Monoclinic Zr5SSe9 from first principles

Zr5SSe9 was built from Hf5SSe9 (Cm; itself made from HfSe2 by substitution) by replacing Hf by Zr.

The geometry is from r2SCAN+D3(BJ) (VASP, 450 eV cutoff) under symmetry constraints. Single-point runs followed with the hybrid HSE06+D3(BJ) (VASP). Values from rev-vdW-DF2 (VASP) follow a separate relaxation.

Computing times, on virtual CPUs of a shared Intel Xeon server
Method | k-points | One run
r2SCAN+D3(BJ) (VASP) | 7×4×7 | not given
r2SCAN+D3(BJ) (GPAW) | 7×4×7 | 2.2 h on 8 CPUs
rev-vdW-DF2 (VASP) | 7×4×7 | not given
r2SCAN+rVV10 (VASP) | 7×4×7 | not given
HSE06+D3(BJ) (VASP) | 4×3×4 | not given
One run is the wall time to compute the 15-atom cell from scratch, at fixed geometry with those k-points, plus any analysis of its bands, orbitals and charges, which differs between methods.

The formation energy's elemental references include the S8 molecule.

Method | Band gap (eV) | Formation energy (eV/atom) | Volume per atom (Å³) | Harmonic-mean hole mass (m_e)
r2SCAN+D3(BJ) | 0.61 | −1.607 | 25.27 | 0.57
HSE06+D3(BJ) | 0.98 | n/a | n/a | n/a
rev-vdW-DF2 | 0.20 | −1.401 | 24.91 | n/a

In r2SCAN+D3(BJ) the gap is indirect; the valence edge is mainly Se p; the conduction edge is mainly Zr d.

At 0 K, the machine-learned potential PET-MAD-S 1.6+D3(BJ) finds no imaginary vibration in a supercell of 60 atoms.

The crystal is monoclinic (Cm). Its primitive cell in fractional coordinates:
a, b, c = 3.776, 6.147, 16.441 Å; α, β, γ = 89.93°, 96.59°, 90°
S 0.4666 0.228 0.9332
Se 0.9335 0.7408 0.867
Se 0.8675 0.2554 0.7351
Se 0.3337 0.7462 0.6674
Se 0.2669 0.2577 0.5338
Se 0.7334 0.748 0.4668
Se 0.6663 0.2583 0.3326
Se 0.1332 0.7482 0.2663
Se 0.0658 0.2584 0.1316
Se 0.5331 0.7462 0.0662
Zr 0.9992 0.0048 0.9984
Zr 0.401 0 0.8019
Zr 0.8004 0.0019 0.6007
Zr 0.2 0.004 0.4
Zr 0.5995 0.0022 0.1989